Relaxed structures: ReWS2Se2

In ReWS2Se2, every Re atom was replaced by Nb, Mo or Sn. Each began in the structure of ReWS2Se2, and the atoms and the lattice relaxed within its symmetry.

NbWS2Se2 (P-6m2), held on the lattice of ReWS2Se2, relaxed in PBE+D3(BJ) (VASP):
{"group": "P-6m2", "cell": {"a": 3.156, "c": 12.642}, "sites": [["Nb", "1b", 0, 0, 0.5], ["S", "2g", 0, 0, 0.1245], ["Se", "2i", "2/3", "1/3", 0.3574], ["W", "1e", "2/3", "1/3", 0]]}
